Relaxed structures: Ca2RhPt3Ga4

One point defect at a time was put into Ca2RhPt3Ga4: Pt vacancy (4-fold site); C interstitial. The perfect cell has 30 atoms. Its lattice was held, and the atoms relaxed.

Ca2RhPt3Ga4 (P-4m2), relaxed in r2SCAN:
{"group": "P-4m2", "cell": {"a": 4.237, "c": 10.308}, "sites": [["Ca", "2g", 0, 0.5, 0.756], ["Ga", "1c", 0.5, 0.5, 0.5], ["Ga", "1d", 0, 0, 0.5], ["Ga", "2g", 0, 0.5, 0.126], ["Pt", "1b", 0.5, 0.5, 0], ["Pt", "2g", 0, 0.5, 0.3657], ["Rh", "1a", 0, 0, 0]]}

Ca2RhPt3Ga4 (P-4m2), relaxed in PBEsol:
{"group": "P-4m2", "cell": {"a": 4.198, "c": 10.352}, "sites": [["Ca", "2g", 0, 0.5, 0.7567], ["Ga", "1c", 0.5, 0.5, 0.5], ["Ga", "1d", 0, 0, 0.5], ["Ga", "2g", 0, 0.5, 0.1271], ["Pt", "1b", 0.5, 0.5, 0], ["Pt", "2g", 0, 0.5, 0.3649], ["Rh", "1a", 0, 0, 0]]}

Ca2RhPt3Ga4 (P-4m2), relaxed in r2SCAN+D3(BJ):
{"group": "P-4m2", "cell": {"a": 4.212, "c": 10.268}, "sites": [["Ca", "2g", 0, 0.5, 0.7558], ["Ga", "1c", 0.5, 0.5, 0.5], ["Ga", "1d", 0, 0, 0.5], ["Ga", "2g", 0, 0.5, 0.1263], ["Pt", "1b", 0.5, 0.5, 0], ["Pt", "2g", 0, 0.5, 0.3653], ["Rh", "1a", 0, 0, 0]]}

A neutral Pt vacancy (4-fold site) in Ca2RhPt3Ga4 (P-4m2), 30-atom cell, relaxed in r2SCAN:
{"group": "C222", "cell": {"a": 5.993, "b": 17.978, "c": 10.308}, "sites": [["Ca", "4k", 0.25, 0.25, 0.2463], ["Ca", "8l", 0.2393, 0.416, 0.7581], ["Ga", "2c", 0, 0.5, 0.5], ["Ga", "2d", 0, 0, 0.5], ["Ga", "4h", 0, 0.1644, 0.5], ["Ga", "4h", 0, 0.3375, 0.5], ["Ga", "4k", 0.25, 0.25, 0.8714], ["Ga", "8l", 0.2307, 0.0796, 0.1141], ["Pt", "4g", 0, 0.3354, 0], ["Pt", "4k", 0.25, 0.25, 0.6301], ["Pt", "8l", 0.245, 0.0813, 0.3586], ["Rh", "2b", 0, 0.5, 0], ["Rh", "4g", 0, 0.17, 0]]}

A neutral Pt vacancy (4-fold site) in Ca2RhPt3Ga4 (P-4m2), 30-atom cell, relaxed in PBEsol:
{"group": "C222", "cell": {"a": 5.937, "b": 17.81, "c": 10.352}, "sites": [["Ca", "4k", 0.25, 0.25, 0.2455], ["Ca", "8l", 0.2368, 0.4157, 0.7582], ["Ga", "2c", 0, 0.5, 0.5], ["Ga", "2d", 0, 0, 0.5], ["Ga", "4h", 0, 0.1642, 0.5], ["Ga", "4h", 0, 0.3378, 0.5], ["Ga", "4k", 0.25, 0.25, 0.8696], ["Ga", "8l", 0.2266, 0.0786, 0.1139], ["Pt", "4g", 0, 0.3357, 0], ["Pt", "4k", 0.25, 0.25, 0.6305], ["Pt", "8l", 0.2445, 0.081, 0.357], ["Rh", "2b", 0, 0.5, 0], ["Rh", "4g", 0, 0.1708, 0]]}

A neutral Pt vacancy (4-fold site) in Ca2RhPt3Ga4 (P-4m2), 30-atom cell, relaxed in r2SCAN+D3(BJ):
{"group": "C222", "cell": {"a": 5.957, "b": 17.871, "c": 10.268}, "sites": [["Ca", "4k", 0.25, 0.25, 0.2466], ["Ca", "8l", 0.2385, 0.4159, 0.7581], ["Ga", "2c", 0, 0.5, 0.5], ["Ga", "2d", 0, 0, 0.5], ["Ga", "4h", 0, 0.1641, 0.5], ["Ga", "4h", 0, 0.3379, 0.5], ["Ga", "4k", 0.25, 0.25, 0.8705], ["Ga", "8l", 0.2284, 0.079, 0.1135], ["Pt", "4g", 0, 0.3355, 0], ["Pt", "4k", 0.25, 0.25, 0.6299], ["Pt", "8l", 0.2446, 0.081, 0.3574], ["Rh", "2b", 0, 0.5, 0], ["Rh", "4g", 0, 0.1702, 0]]}

A neutral C interstitial in Ca2RhPt3Ga4 (P-4m2), 30-atom cell, relaxed in r2SCAN:
31
Lattice="-4.2374 -4.2374 0 -8.4749 4.2374 0 0 0 -10.3081" pbc="T T T"
Pt -6.405 -2.126 -10.294
Pt -2.206 -2.111 -10.294
Rh -8.543 0 -10.273
Pt -6.424 2.119 -10.302
Ga -10.715 0.005 -9.012
Ga -6.371 -0.005 -9.012
Ga -2.187 0 -8.633
Ca -8.526 2.084 -7.772
Ca -4.323 2.153 -7.772
Ca -4.306 -2.119 -7.67
Pt -10.623 -0.047 -6.573
Pt -6.463 0.047 -6.573
Pt -2.187 0 -6.271
Ga -6.48 -2.009 -5.129
Ga -8.543 0 -5.147
Ga -4.412 0.059 -5.131
Ga -10.607 2.009 -5.129
Ga -6.424 2.119 -5.139
Ga -8.437 4.178 -5.131
Pt -4.306 -2.119 -3.855
Pt -8.505 2.075 -3.737
Pt -4.344 2.162 -3.737
Ca -2.187 0 -2.834
Ca -10.659 -0.013 -2.491
Ca -6.428 0.013 -2.491
Ga -4.306 -2.119 -1.422
Ga -8.527 2.079 -1.306
Ga -4.322 2.159 -1.306
C -2.187 0 -0.395
Rh -4.186 -0.031 -0.048
Rh -0.188 0.031 -0.048

A neutral C interstitial in Ca2RhPt3Ga4 (P-4m2), 30-atom cell, relaxed in PBEsol:
31
Lattice="-4.1979 -4.1979 0 -8.3959 4.1979 0 0 0 -10.3522" pbc="T T T"
Pt -6.342 -2.108 -10.341
Pt -2.189 -2.09 -10.341
Rh -8.464 0 -10.314
Pt -6.365 2.099 -10.346
Ga -10.615 0.005 -9.036
Ga -6.312 -0.005 -9.036
Ga -2.167 0 -8.673
Ca -8.448 2.064 -7.812
Ca -4.281 2.134 -7.812
Ca -4.266 -2.099 -7.702
Pt -10.525 -0.046 -6.605
Pt -6.402 0.046 -6.605
Pt -2.167 0 -6.313
Ga -8.464 0 -5.17
Ga -4.367 0.059 -5.151
Ga -6.365 2.099 -5.163
Ga -8.363 4.139 -5.151
Ga -6.419 -1.994 -5.15
Ga -10.508 1.994 -5.15
Pt -4.266 -2.099 -3.865
Pt -8.425 2.056 -3.746
Pt -4.304 2.142 -3.746
Ca -2.167 0 -2.836
Ca -10.563 -0.014 -2.499
Ca -6.364 0.014 -2.499
Ga -4.266 -2.099 -1.439
Ga -8.477 -2.056 -1.323
Ga -8.45 2.056 -1.323
C -2.167 0 -0.401
Rh -4.156 -0.024 -0.045
Rh -0.177 0.024 -0.045

A neutral C interstitial in Ca2RhPt3Ga4 (P-4m2), 30-atom cell, relaxed in r2SCAN+D3(BJ):
31
Lattice="-4.2122 -4.2122 0 -8.4245 4.2122 0 0 0 -10.2678" pbc="T T T"
Pt -6.386 2.106 -10.262
Pt -6.363 -2.113 -10.249
Pt -2.197 -2.1 -10.249
Rh -8.492 0 -10.23
Ga -10.65 0.003 -8.969
Ga -6.335 -0.003 -8.969
Ga -2.174 0 -8.609
Ca -8.48 2.077 -7.739
Ca -4.292 2.136 -7.739
Ca -4.28 -2.106 -7.639
Pt -10.556 -0.051 -6.549
Pt -6.429 0.051 -6.549
Pt -2.174 0 -6.255
Ga -6.442 -1.996 -5.112
Ga -8.492 0 -5.122
Ga -4.386 0.06 -5.113
Ga -10.543 1.996 -5.112
Ga -6.386 2.106 -5.114
Ga -8.386 4.153 -5.113
Pt -4.28 -2.106 -3.84
Pt -8.456 2.064 -3.717
Pt -4.317 2.148 -3.717
Ca -2.174 0 -2.83
Ca -10.597 -0.014 -2.482
Ca -6.388 0.014 -2.482
Ga -4.28 -2.106 -1.421
Ga -8.48 2.066 -1.302
Ga -4.292 2.146 -1.302
C -2.174 0 -0.412
Rh -4.174 -0.028 -0.044
Rh -0.175 0.028 -0.044
